Relaxed structures: Pt7Ge3Si

In Pt7Ge3Si, every Pt atom was replaced by Ru or Ir. Each began in the structure of Pt7Ge3Si, and the atoms and the lattice relaxed within its symmetry.

Pt7Ge3Si (P-6m2), unstable to distortion according to a learned potential, relaxed in r2SCAN:
{"group": "P-6m2", "cell": {"a": 4.021, "c": 12.646}, "sites": [["Ge", "1a", 0, 0, 0], ["Ge", "2h", "1/3", "2/3", 0.2047], ["Pt", "1d", "1/3", "2/3", 0.5], ["Pt", "2g", 0, 0, 0.2625], ["Pt", "2i", "2/3", "1/3", 0.1075], ["Pt", "2i", "2/3", "1/3", 0.3806], ["Si", "1b", 0, 0, 0.5]]}

Pt7Ge3Si (P-6m2), unstable to distortion according to a learned potential, relaxed in r2SCAN+D3(BJ)-ATM:
{"group": "P-6m2", "cell": {"a": 4.021, "c": 12.522}, "sites": [["Ge", "1a", 0, 0, 0], ["Ge", "2h", "1/3", "2/3", 0.2049], ["Pt", "1d", "1/3", "2/3", 0.5], ["Pt", "2g", 0, 0, 0.2623], ["Pt", "2i", "2/3", "1/3", 0.1082], ["Pt", "2i", "2/3", "1/3", 0.3802], ["Si", "1b", 0, 0, 0.5]]}

Pt7Ge3Si (P-6m2), unstable to distortion according to a learned potential, relaxed in HSE06:
{"group": "P-6m2", "cell": {"a": 4.045, "c": 12.303}, "sites": [["Ge", "1a", 0, 0, 0], ["Ge", "2h", "1/3", "2/3", 0.2105], ["Pt", "1d", "1/3", "2/3", 0.5], ["Pt", "2g", 0, 0, 0.2597], ["Pt", "2i", "2/3", "1/3", 0.11], ["Pt", "2i", "2/3", "1/3", 0.3782], ["Si", "1b", 0, 0, 0.5]]}

Ru7Ge3Si (P-6m2), spin-polarized, unstable to distortion according to a learned potential, relaxed in PBEsol:
{"group": "P-6m2", "cell": {"a": 4.093, "c": 10.986}, "sites": [["Ge", "1a", 0, 0, 0], ["Ge", "2h", "1/3", "2/3", 0.2706], ["Ru", "1d", "1/3", "2/3", 0.5], ["Ru", "2g", 0, 0, 0.2186], ["Ru", "2i", "2/3", "1/3", 0.1135], ["Ru", "2i", "2/3", "1/3", 0.3744], ["Si", "1b", 0, 0, 0.5]]}

Ru7Ge3Si (P-6m2), spin-polarized, unstable to distortion according to a learned potential, relaxed in r2SCAN+D3(BJ)-ATM:
{"group": "P-6m2", "cell": {"a": 4.108, "c": 11.034}, "sites": [["Ge", "1a", 0, 0, 0], ["Ge", "2h", "1/3", "2/3", 0.2733], ["Ru", "1d", "1/3", "2/3", 0.5], ["Ru", "2g", 0, 0, 0.2168], ["Ru", "2i", "2/3", "1/3", 0.1147], ["Ru", "2i", "2/3", "1/3", 0.3734], ["Si", "1b", 0, 0, 0.5]]}

Ru7Ge3Si (P-6m2), spin-polarized, unstable to distortion according to a learned potential, relaxed in HSE06 (doubtful):
{"group": "P-6m2", "cell": {"a": 4.102, "c": 11.062}, "sites": [["Ge", "1a", 0, 0, 0], ["Ge", "2h", "1/3", "2/3", 0.2758], ["Ru", "1d", "1/3", "2/3", 0.5], ["Ru", "2g", 0, 0, 0.215], ["Ru", "2i", "2/3", "1/3", 0.1148], ["Ru", "2i", "2/3", "1/3", 0.3743], ["Si", "1b", 0, 0, 0.5]]}

Ir7Ge3Si (P-6m2), unstable to distortion according to a learned potential, relaxed in PBEsol (doubtful: it relaxed to a cell whose proportions differ from the given one's by over 8%):
{"group": "P-6m2", "cell": {"a": 4.151, "c": 10.956}, "sites": [["Ge", "1a", 0, 0, 0], ["Ge", "2h", "1/3", "2/3", 0.2612], ["Ir", "1d", "1/3", "2/3", 0.5], ["Ir", "2g", 0, 0, 0.2382], ["Ir", "2i", "2/3", "1/3", 0.1154], ["Ir", "2i", "2/3", "1/3", 0.3716], ["Si", "1b", 0, 0, 0.5]]}

Ir7Ge3Si (P-6m2), unstable to distortion according to a learned potential, relaxed in r2SCAN+D3(BJ)-ATM:
{"group": "P-6m2", "cell": {"a": 4.074, "c": 11.589}, "sites": [["Ge", "1a", 0, 0, 0], ["Ge", "2h", "1/3", "2/3", 0.2754], ["Ir", "1d", "1/3", "2/3", 0.5], ["Ir", "2g", 0, 0, 0.2189], ["Ir", "2i", "2/3", "1/3", 0.1081], ["Ir", "2i", "2/3", "1/3", 0.3577], ["Si", "1b", 0, 0, 0.5]]}

Ir7Ge3Si (P-6m2), unstable to distortion according to a learned potential, relaxed in HSE06:
{"group": "P-6m2", "cell": {"a": 4.089, "c": 11.417}, "sites": [["Ge", "1a", 0, 0, 0], ["Ge", "2h", "1/3", "2/3", 0.2731], ["Ir", "1d", "1/3", "2/3", 0.5], ["Ir", "2g", 0, 0, 0.2203], ["Ir", "2i", "2/3", "1/3", 0.1095], ["Ir", "2i", "2/3", "1/3", 0.3585], ["Si", "1b", 0, 0, 0.5]]}

Ir7Ge3Si (P-6m2), held on the lattice of Pt7Ge3Si, relaxed in r2SCAN:
{"group": "P-6m2", "cell": {"a": 4.022, "c": 12.638}, "sites": [["Ge", "1a", 0, 0, 0], ["Ge", "2h", "1/3", "2/3", 0.2093], ["Ir", "1d", "1/3", "2/3", 0.5], ["Ir", "2g", 0, 0, 0.2556], ["Ir", "2i", "2/3", "1/3", 0.1058], ["Ir", "2i", "2/3", "1/3", 0.3925], ["Si", "1b", 0, 0, 0.5]]}

Ir7Ge3Si (P-6m2), held on the lattice of Pt7Ge3Si, relaxed in PBEsol (doubtful: it relaxed to a cell whose proportions differ from the given one's by over 8%):
{"group": "P-6m2", "cell": {"a": 4.1, "c": 11.828}, "sites": [["Ge", "1a", 0, 0, 0], ["Ge", "2h", "1/3", "2/3", 0.2143], ["Ir", "1d", "1/3", "2/3", 0.5], ["Ir", "2g", 0, 0, 0.2604], ["Ir", "2i", "2/3", "1/3", 0.1167], ["Ir", "2i", "2/3", "1/3", 0.3856], ["Si", "1b", 0, 0, 0.5]]}

Ir7Ge3Si (P-6m2), held on the lattice of Pt7Ge3Si, relaxed in r2SCAN+D3(BJ)-ATM:
{"group": "P-6m2", "cell": {"a": 4.021, "c": 12.519}, "sites": [["Ge", "1a", 0, 0, 0], ["Ge", "2h", "1/3", "2/3", 0.2095], ["Ir", "1d", "1/3", "2/3", 0.5], ["Ir", "2g", 0, 0, 0.2562], ["Ir", "2i", "2/3", "1/3", 0.1069], ["Ir", "2i", "2/3", "1/3", 0.3918], ["Si", "1b", 0, 0, 0.5]]}
